Relaxed structures: Si2CGe

The amount of Al in Si2CGe was varied, by putting it in place of one Si atom (next to 4 C) in cells of 32, 16 and 8 atoms. In each cell the atoms and the lattice relaxed.

Si2CGe (P-4m2), relaxed in r2SCAN (VASP):
{"group": "P-4m2", "cell": {"a": 3.484, "c": 9.935}, "sites": [["C", "2g", 0, 0.5, 0.9035], ["Ge", "2g", 0, 0.5, 0.3506], ["Si", "1b", 0.5, 0.5, 0], ["Si", "1c", 0.5, 0.5, 0.5], ["Si", "2e", 0, 0, 0.1991]]}

Si2CGe (P-4m2), relaxed in WC (Quantum ESPRESSO):
{"group": "P-4m2", "cell": {"a": 3.48, "c": 9.932}, "sites": [["C", "2g", 0, 0.5, 0.904], ["Ge", "2g", 0, 0.5, 0.3498], ["Si", "1b", 0.5, 0.5, 0], ["Si", "1c", 0.5, 0.5, 0.5], ["Si", "2e", 0, 0, 0.1965]]}

Si2CGe (P-4m2), relaxed in LDA (CP2K):
{"group": "P-4m2", "cell": {"a": 3.444, "c": 9.832}, "sites": [["C", "2g", 0, 0.5, 0.9033], ["Ge", "2g", 0, 0.5, 0.3503], ["Si", "1b", 0.5, 0.5, 0], ["Si", "1c", 0.5, 0.5, 0.5], ["Si", "2e", 0, 0, 0.1978]]}

Al substituting for Si (next to 4 C) in Si2CGe (P-4m2), 6.25% Al, relaxed in r2SCAN (VASP):
{"group": "I-4m2", "cell": {"a": 6.943, "c": 20.082}, "sites": [["Al", "2a", 0, 0, 0], ["C", "8i", 0, 0.2484, 0.5483], ["C", "8i", 0, 0.263, 0.0505], ["Ge", "8i", 0, 0.2462, 0.3231], ["Ge", "8i", 0, 0.2517, 0.8261], ["Si", "2b", 0, 0, 0.5], ["Si", "2c", 0, 0.5, 0.25], ["Si", "2d", 0, 0.5, 0.75], ["Si", "4e", 0, 0, 0.2473], ["Si", "4f", 0, 0.5, 0.0018], ["Si", "16j", 0.2462, 0.2513, 0.4016]]}

Al substituting for Si (next to 4 C) in Si2CGe (P-4m2), 6.25% Al, relaxed in PBEsol (VASP):
{"group": "I-4m2", "cell": {"a": 6.926, "c": 20.08}, "sites": [["Al", "2a", 0, 0, 0], ["C", "8i", 0, 0.2484, 0.5479], ["C", "8i", 0, 0.2632, 0.0502], ["Ge", "8i", 0, 0.2457, 0.3232], ["Ge", "8i", 0, 0.2522, 0.8267], ["Si", "2b", 0, 0, 0.5], ["Si", "2c", 0, 0.5, 0.25], ["Si", "2d", 0, 0.5, 0.75], ["Si", "4e", 0, 0, 0.2469], ["Si", "4f", 0, 0.5, 0.0015], ["Si", "16j", 0.2458, 0.2509, 0.4026]]}

Al substituting for Si (next to 4 C) in Si2CGe (P-4m2), 6.25% Al, relaxed in LDA (CP2K):
{"group": "I-4m2", "cell": {"a": 6.863, "c": 19.886}, "sites": [["Al", "2a", 0, 0, 0], ["C", "8i", 0, 0.2484, 0.5483], ["C", "8i", 0, 0.2633, 0.0506], ["Ge", "8i", 0, 0.2459, 0.323], ["Ge", "8i", 0, 0.252, 0.8262], ["Si", "2b", 0, 0, 0.5], ["Si", "2c", 0, 0.5, 0.25], ["Si", "2d", 0, 0.5, 0.75], ["Si", "4e", 0, 0, 0.247], ["Si", "4f", 0, 0.5, 0.0016], ["Si", "16j", 0.2461, 0.2511, 0.4019]]}

Al substituting for Si (next to 4 C) in Si2CGe (P-4m2), 12.5% Al, relaxed in r2SCAN (VASP):
{"group": "I-42m", "cell": {"a": 4.886, "c": 20.322}, "sites": [["Al", "2a", 0, 0, 0], ["C", "8i", 0.2373, 0.2373, 0.5506], ["Ge", "8i", 0.2429, 0.2429, 0.8244], ["Si", "2b", 0, 0, 0.5], ["Si", "4e", 0, 0, 0.2529], ["Si", "8h", 0, 0.5, 0.0974]]}

Al substituting for Si (next to 4 C) in Si2CGe (P-4m2), 12.5% Al, relaxed in PBEsol (VASP):
{"group": "I-42m", "cell": {"a": 4.875, "c": 20.332}, "sites": [["Al", "2a", 0, 0, 0], ["C", "8i", 0.2369, 0.2369, 0.5503], ["Ge", "8i", 0.2409, 0.2409, 0.8249], ["Si", "2b", 0, 0, 0.5], ["Si", "4e", 0, 0, 0.2537], ["Si", "8h", 0, 0.5, 0.0965]]}

Al substituting for Si (next to 4 C) in Si2CGe (P-4m2), 12.5% Al, relaxed in LDA (CP2K):
{"group": "I-42m", "cell": {"a": 4.829, "c": 20.139}, "sites": [["Al", "2a", 0, 0, 0], ["C", "8i", 0.2368, 0.2368, 0.5507], ["Ge", "8i", 0.2417, 0.2417, 0.8245], ["Si", "2b", 0, 0, 0.5], ["Si", "4e", 0, 0, 0.2534], ["Si", "8h", 0, 0.5, 0.0971]]}

Al substituting for Si (next to 4 C) in Si2CGe (P-4m2), 25% Al, relaxed in r2SCAN (VASP):
8
Lattice="3.4181 0 0 0 3.4181 0 0 0 10.4875" pbc="T T T"
Al 1.709 1.709 0
C 1.709 0 1.144
Si 0 0 2.032
Ge 0 1.709 3.707
Si 1.709 1.709 5.244
Ge 1.709 0 6.781
Si 0 0 8.456
C 0 1.709 9.344

Al substituting for Si (next to 4 C) in Si2CGe (P-4m2), 25% Al, relaxed in PBEsol (VASP):
8
Lattice="3.4077 0 0 0 3.4077 0 0 0 10.518" pbc="T T T"
Al 1.704 1.704 0
C 1.704 0 1.145
Si 0 0 2.026
Ge 0 1.704 3.707
Si 1.704 1.704 5.259
Ge 1.704 0 6.811
Si 0 0 8.492
C 0 1.704 9.373

Al substituting for Si (next to 4 C) in Si2CGe (P-4m2), 25% Al, relaxed in WC (Quantum ESPRESSO):
8
Lattice="3.412 0 0 0 3.412 0 0 0 10.5299" pbc="T T T"
Al 1.706 1.706 0
C 1.706 0 1.146
Si 0 0 2.03
Ge 0 1.706 3.712
Si 1.706 1.706 5.265
Ge 1.706 0 6.818
Si 0 0 8.5
C 0 1.706 9.384

Al substituting for Si (next to 4 C) in Si2CGe (P-4m2), 25% Al, relaxed in LDA (CP2K):
8
Lattice="3.3763 0 0 0 3.3763 0 0 0 10.4002" pbc="T T T"
Al 1.688 1.688 0
C 1.688 0 1.139
Si 0 0 2.01
Ge 0 1.688 3.672
Si 1.688 1.688 5.2
Ge 1.688 0 6.728
Si 0 0 8.39
C 0 1.688 9.261
